AgAuTe (Cmcm)

AgAuTe was modelled from AgAuS (Cmc21; itself made from AgCuS by substitution) by replacing S by Te.

Structure relaxed by PBEsol in the program VASP. Also run on that structure: the hybrid r2SCAN0 (VASP). Relaxed separately: the machine-learned potential SevenNet-0.

Computing times, on virtual CPUs of a shared server
Method | k-points | One run
PBEsol (VASP) | 7×7×4 | not given
MS2 (GPAW) | 7×7×4 | 6.8 min on 2 CPUs
r2SCAN0 (VASP) | 4×4×2 | not given
SevenNet-0 | n/a | under 1 s on 1 CPU
One run is the wall time to compute the 6-atom cell from scratch, at fixed geometry with those k-points, plus any analysis of its bands, orbitals and charges, which differs between methods.

Spin-orbit coupling is left out of the properties listed below, though the crystal holds Te. A review of the runs doubts the band gap from r2SCAN0 (VASP), as the k-points may have missed a band edge, or a crossing of bands. A review of the runs doubts the band gap from r2SCAN0 (VASP), as the k-mesh, or the interpolation on it, may be too coarse.

The crystal is orthorhombic (Cmcm). Its primitive cell in JSON:
{"lattice_angstrom": [[2.2016, -4.2958, 0.0], [2.2016, 4.2958, 0.0], [0.0, 0.0, 7.7874]], "species": ["Te", "Te", "Ag", "Ag", "Au", "Au"], "fractional": [[0.2178, 0.7822, 0.7806], [0.7822, 0.2178, 0.2806], [0.0, 0.0, 0.5306], [0.0, 0.0, 0.0306], [0.5308, 0.4692, 0.7806], [0.4692, 0.5308, 0.2806]]}

Property | PBEsol | r2SCAN0 | SevenNet-0
Band gap (eV) | 0.00 | 0.52 | n/a
Formation energy (eV/atom) | 0.072 | n/a | −0.021
Volume per atom (Å³) | 24.55 | n/a | 26.64
Bulk modulus (GPa) | 42 | n/a | n/a
Highest TO phonon at Γ (cm⁻¹) | 191 | n/a | 163

It has no band gap in PBEsol.

At 0 K, PBEsol finds no imaginary vibration at the zone centre, though local-orbital optB88-vdW in the program SIESTA finds a vibration that is very soft or unstable. In PBEsol it is unstable against its elements.